Monoclinic NbSi3C2Ge2 from first principles

This crystal was built from SnSi3C2Ge2 (Cm; itself made from SiC by substitution) by replacing Sn by Nb.

Structure relaxed by PBE in the program GPAW. Relaxed separately: the machine-learned potential PET-OMAD-S.

Computing times, on virtual CPUs of a shared server
Method | k-points | One run
PBE (GPAW) | 13×8×13 | 6.9 min on 8 CPUs
LAK (VASP) | 13×8×13 | not given
PET-OMAD-S | n/a | under 1 s on 1 CPU
One run is the wall time to compute the 8-atom cell from scratch, at fixed geometry with those k-points, plus any analysis of its bands, orbitals and charges, which differs between methods.

The cell's proportions changed by 24% as it relaxed. The density of states is a broadened average over interpolated bands, and can be 20% or more from the value at the Fermi level itself. The formation energy's elemental references include diamond-cubic C.

The crystal is monoclinic (Cm). Its primitive cell in POSCAR format:
NbSi3C2Ge2
1.0
0 0 -3.0068
-5.1443 0.5426 0
3.4279 7.2566 1.5034
C Si Ge Nb
2 3 2 1
Direct
0.4353 0.0893 0.8706
0.9491 0.6102 0.8981
0.9759 0.2947 0.9518
0.8237 0.5092 0.6473
0.4869 0.8193 0.9737
0.6501 0.0264 0.3003
0.143 0.4647 0.2859
0.2861 0.9363 0.5722

Formation energy (eV/atom): PBE gives 0.086, PET-OMAD-S gives 0.048
Volume per atom (Å³): PBE gives 14.73, PET-OMAD-S gives 14.25
Bulk modulus (GPa): PET-OMAD-S gives 135
Density of states at E_F (states/eV per atom): PBE gives 0.19

It has no band gap in PBE. The tight-binding model GFN1-xTB disagrees on the density of states at E_F, giving 0.80 states/eV per atom.

At 0 K, PET-OMAD-S finds it unstable, with imaginary vibration in a supercell of 64 atoms (down to 53i cm⁻¹). In PBE it is unstable against its elements.